Crystal record: Ti4VAl3 (I4/mmm)

Ti4VAl3 was derived from Ti4VGa3 (I4/mmm) by replacing Ga by Al.

How was it computed?
We optimised the atoms and lattice with plane-wave r2SCAN in our DFT code, keeping the symmetry. For comparison we relaxed it with PBEsol (our DFT code).

Computing times, on virtual CPUs of a shared AMD EPYC server
Method | k-points | One run
r2SCAN (our DFT code) | 9×9×9 | 64 s on 1 CPU
PBEsol (our DFT code) | 9×9×9 | 47 s on 1 CPU
MN15-L (VASP) | 9×9×9 | not given
r2SCAN (our DFT code, second run) | 9×9×9 | 30 s on 1 CPU
HSE06 (our DFT code) | 9×9×9 | 32 s on 12 CPUs
r2SCAN0 (VASP) | 5×5×5 | not given
One run is the wall time to compute the 8-atom cell from scratch, at fixed geometry with those k-points, plus any analysis of its bands, orbitals and charges, which differs between methods.

Where are the atoms?
The crystal is tetragonal (I4/mmm). Its primitive cell in extended XYZ format, in Å:
8
Lattice="0 -4.3968 0 -4.3968 0 0 2.1984 -2.1984 -6.5188" pbc="T T T"
Ti -2.198 -4.397 -4.948
Ti 0 -2.198 -1.571
Ti 0 -2.198 -4.948
Ti -2.198 -4.397 -1.571
V 0 0 0
Al -2.198 -2.198 0
Al -2.198 -2.198 -3.327
Al 0 -4.397 -3.192

What is known of its stability?
At 0 K, PBEsol finds no imaginary vibration at the zone centre.

What does the calculation predict?
Formation energy (eV/atom): r2SCAN gives −0.356, PBEsol gives −0.315
Volume per atom (Å³): r2SCAN gives 15.75, PBEsol gives 15.45
Bulk modulus (GPa): r2SCAN gives 130, PBEsol gives 129
Shear modulus (GPa): r2SCAN gives 55, PBEsol gives 50
Debye temperature from elasticity (K): r2SCAN gives 479, PBEsol gives 453
Highest TO phonon at Γ (cm⁻¹): PBEsol gives 358

It has no band gap in r2SCAN. It has none in HSE06 either. The hybrid r2SCAN0 in our DFT code has no result, as its electronic state failed the program's own checks. The machine-learned potential MACE-MPA-0 has no result, as it relaxes the parent to another structure.